Crystal record: Cu3VSe2Te2 (R3m)

Cu3VSe2Te2 was derived from Cu3VSe2Te2 (Cmm2) by rearranging the Se and Te atoms into a pattern of space group Cm.

HSE06: hybrid DFT (VASP), gave the structure
r2SCAN: meta-GGA DFT (VASP), relaxed for itself
MACE-MPA-0: machine-learned potential, relaxed for itself

Computing times, on virtual CPUs of a shared AMD EPYC server
Method | k-points | One run
HSE06 (VASP) | 2×2×2 | 10 min on 16 CPUs
r2SCAN (VASP) | 4×4×4 | 4.6 min on 16 CPUs
SCAN+rVV10 (VASP) | 4×4×4 | 15 min on 8 CPUs
PBEsol0 (VASP) | 2×2×2 | 5.9 min on 16 CPUs
MACE-MPA-0 | n/a | under 1 s on 1 CPU
One run is the wall time to compute the 16-atom cell from scratch, at fixed geometry with those k-points, plus any analysis of its bands, orbitals and charges, which differs between methods. Semilocal runs correct the energies, forces and stresses of HSE06 (VASP) for a coarse k-mesh, and a single run's time leaves them out.

Spin-orbit coupling is left out of the properties listed below, though the crystal holds Te. The HSE06 k-mesh is coarse, which can put its gap about 0.05 eV off.

The crystal is trigonal (R3m). Its primitive cell in extended XYZ format, in Å:
16
Lattice="-8.2348 0 0 -4.1174 -4.099 5.8097 4.1174 4.1173 5.8229" pbc="T T T"
V -8.235 -0.002 2.873
V 0 0.025 8.676
Cu -4.117 4.061 5.818
Cu 0 0.068 5.749
Cu -6.173 2.006 2.911
Cu 2.048 2.116 8.646
Cu -2.048 2.116 8.646
Cu -2.062 2.006 2.911
Se 0 1.917 7.339
Se -4.117 2.219 7.362
Se -6.343 -0.007 4.213
Se -1.891 -0.007 4.213
Te -4.117 -2.029 7.217
Te -8.235 -2.048 7.211
Te -6.162 0.024 10.142
Te -2.072 0.024 10.142

Property | HSE06 | r2SCAN | MACE-MPA-0
Band gap (eV) | 1.42 | 0.78 | n/a
Formation energy (eV/atom) | −0.486 | −0.440 | −0.375
Volume per atom (Å³) | 24.60 | 23.73 | 24.55
Bulk modulus (GPa) | n/a | n/a | 28
Harmonic-mean electron mass (m_e) | n/a | 1.665 | n/a

In HSE06 the gap is indirect; the valence edge is mainly Te p and Cu d; the conduction edge is mainly V d. The hybrid PBEsol0 in the program VASP disagrees on the band gap, giving 2.08 eV.

At 0 K, MACE-MPA-0 finds no imaginary vibration at the zone centre. In HSE06 another ordering, of space group Cmm2, lies 4 meV/atom lower.